Crystal record: Ca2La2Ag2SeS5 (Cm)

This crystal was derived from SrLaAgSe3 (C2/m) by replacing 83.3% of the Se by S in an ordered pattern, then replacing Sr by Ca.

We optimised the atoms and lattice with plane-wave r2SCAN in our DFT code, keeping the symmetry. We then ran the hybrid HSE06 (our DFT code) on the result. For comparison we relaxed it with PBEsol (our DFT code).

Computing times, on virtual CPUs of a shared AMD EPYC server
Method | k-points | One run
r2SCAN (our DFT code) | 6×3×6 | 2.6 min on 1 CPU
PBEsol (our DFT code) | 6×3×6 | 1.9 min on 1 CPU
MS1 (VASP) | 6×3×6 | not given
HSE06 (our DFT code) | 3×2×3 | 83 s on 1 CPU
DD-r2SCANH+SOC (our DFT code) | 3×2×3 | 3.1 min on 6 CPUs
One run is the wall time to compute the 12-atom cell from scratch, at fixed geometry with those k-points, plus any analysis of its bands, orbitals and charges, which differs between methods. One run of DD-r2SCANH+SOC (our DFT code) leaves out the run for its permittivity.

The formation energy's elemental references include the S8 molecule.

Property | Method and value
Band gap (eV) | r2SCAN gives 1.22, HSE06 gives 1.75, PBEsol gives 0.78
Formation energy (eV/atom) | r2SCAN gives −1.810, PBEsol gives −1.585
Volume per atom (Å³) | r2SCAN gives 24.58, PBEsol gives 23.53
Bulk modulus (GPa) | PBEsol gives 54
Harmonic-mean electron mass (m_e) | r2SCAN gives 0.483
Shear modulus (GPa) | PBEsol gives 24

In r2SCAN the gap is nearly direct; the valence edge is mainly S p and Ag d; the conduction edge is mainly La d. r2SCAN+D4 in our DFT code has no result, as its dispersion term jumps near this geometry.

At 0 K, r2SCAN finds no imaginary vibration at the zone centre.

The crystal is monoclinic (Cm). Its primitive cell in POSCAR format:
Ca2La2Ag2SeS5
1.0
0 4.0119 0
-2.0681 0 7.9996
9.1925 -2.006 -0.0109
S Se Ca Ag La
5 1 2 2 2
Direct
0.9965 0.9939 0.9931
0.502 0.503 0.004
0.8276 0.6579 0.6552
0.1719 0.8515 0.3437
0.832 0.1571 0.6639
0.1698 0.3351 0.3396
0.377 0.9319 0.754
0.615 0.0584 0.23
0.0245 0.7104 0.0491
0.9786 0.29 0.9573
0.3399 0.4068 0.6797
0.6651 0.6039 0.3303

Ag has 4 S at 2.52 to 2.67 Å.